Relaxed structures: ZrSiO4

Hydrostatic pressure was applied to ZrSiO4. The atoms and the lattice relaxed at each pressure.

ZrSiO4 (I41/a), relaxed in MS-PBEl (VASP):
{"group": "I4_1/a", "origin": 2, "cell": {"a": 4.76, "c": 10.613}, "sites": [["O", "16f", 0.1584, 0.4911, 0.7979], ["Si", "4a", 0, 0.25, 0.125], ["Zr", "4b", 0, 0.25, 0.625]]}

ZrSiO4 (I41/a), at 4 GPa, relaxed in HSE06 (VASP):
{"group": "I4_1/a", "origin": 2, "cell": {"a": 4.711, "c": 10.412}, "sites": [["O", "16f", 0.1571, 0.491, 0.2968], ["Si", "4b", 0, 0.25, 0.625], ["Zr", "4a", 0, 0.25, 0.125]]}

ZrSiO4 (I41/a), at 4 GPa, relaxed in PBEsol (VASP):
{"group": "I4_1/a", "origin": 2, "cell": {"a": 4.718, "c": 10.389}, "sites": [["O", "16f", 0.1592, 0.4906, 0.7959], ["Si", "4a", 0, 0.25, 0.125], ["Zr", "4b", 0, 0.25, 0.625]]}

ZrSiO4 (I41/a), at 4 GPa, relaxed in r2SCAN (VASP):
{"group": "I4_1/a", "origin": 2, "cell": {"a": 4.722, "c": 10.452}, "sites": [["O", "16f", 0.1569, 0.4913, 0.7969], ["Si", "4a", 0, 0.25, 0.125], ["Zr", "4b", 0, 0.25, 0.625]]}

ZrSiO4 (I41/a), at 8 GPa, relaxed in HSE06 (VASP):
{"group": "I4_1/a", "origin": 2, "cell": {"a": 4.692, "c": 10.344}, "sites": [["O", "16f", 0.1572, 0.4911, 0.7962], ["Si", "4a", 0, 0.25, 0.125], ["Zr", "4b", 0, 0.25, 0.625]]}

ZrSiO4 (I41/a), at 8 GPa, relaxed in PBEsol (VASP):
{"group": "I4_1/a", "origin": 2, "cell": {"a": 4.698, "c": 10.322}, "sites": [["O", "16f", 0.1594, 0.4908, 0.7953], ["Si", "4a", 0, 0.25, 0.125], ["Zr", "4b", 0, 0.25, 0.625]]}

ZrSiO4 (I41/a), at 8 GPa, relaxed in r2SCAN (VASP):
{"group": "I4_1/a", "origin": 2, "cell": {"a": 4.703, "c": 10.384}, "sites": [["O", "16f", 0.1569, 0.4914, 0.7964], ["Si", "4a", 0, 0.25, 0.125], ["Zr", "4b", 0, 0.25, 0.625]]}

ZrSiO4 (I41/a), at 12 GPa, relaxed in HSE06 (VASP):
{"group": "I4_1/a", "origin": 2, "cell": {"a": 4.674, "c": 10.282}, "sites": [["O", "16f", 0.1574, 0.4913, 0.2957], ["Si", "4b", 0, 0.25, 0.625], ["Zr", "4a", 0, 0.25, 0.125]]}

ZrSiO4 (I41/a), at 12 GPa, relaxed in PBEsol (VASP):
{"group": "I4_1/a", "origin": 2, "cell": {"a": 4.68, "c": 10.26}, "sites": [["O", "16f", 0.1596, 0.491, 0.2948], ["Si", "4b", 0, 0.25, 0.625], ["Zr", "4a", 0, 0.25, 0.125]]}

ZrSiO4 (I41/a), at 12 GPa, relaxed in r2SCAN (VASP):
{"group": "I4_1/a", "origin": 2, "cell": {"a": 4.685, "c": 10.322}, "sites": [["O", "16f", 0.1571, 0.4916, 0.2959], ["Si", "4b", 0, 0.25, 0.625], ["Zr", "4a", 0, 0.25, 0.125]]}

ZrSiO4 (I41/a), at 16 GPa, relaxed in HSE06 (VASP):
{"group": "I4_1/a", "origin": 2, "cell": {"a": 4.657, "c": 10.226}, "sites": [["O", "16f", 0.1576, 0.4915, 0.2953], ["Si", "4b", 0, 0.25, 0.625], ["Zr", "4a", 0, 0.25, 0.125]]}

ZrSiO4 (I41/a), at 16 GPa, relaxed in PBEsol (VASP):
{"group": "I4_1/a", "origin": 2, "cell": {"a": 4.662, "c": 10.204}, "sites": [["O", "16f", 0.16, 0.4913, 0.7944], ["Si", "4a", 0, 0.25, 0.125], ["Zr", "4b", 0, 0.25, 0.625]]}

ZrSiO4 (I41/a), at 16 GPa, relaxed in r2SCAN (VASP):
{"group": "I4_1/a", "origin": 2, "cell": {"a": 4.667, "c": 10.265}, "sites": [["O", "16f", 0.1573, 0.4917, 0.2954], ["Si", "4b", 0, 0.25, 0.625], ["Zr", "4a", 0, 0.25, 0.125]]}

ZrSiO4 (I41/a), at 16 GPa, relaxed in MS-PBEl (VASP):
{"group": "I4_1/a", "origin": 2, "cell": {"a": 4.683, "c": 10.315}, "sites": [["O", "16f", 0.1585, 0.4916, 0.7955], ["Si", "4a", 0, 0.25, 0.125], ["Zr", "4b", 0, 0.25, 0.625]]}
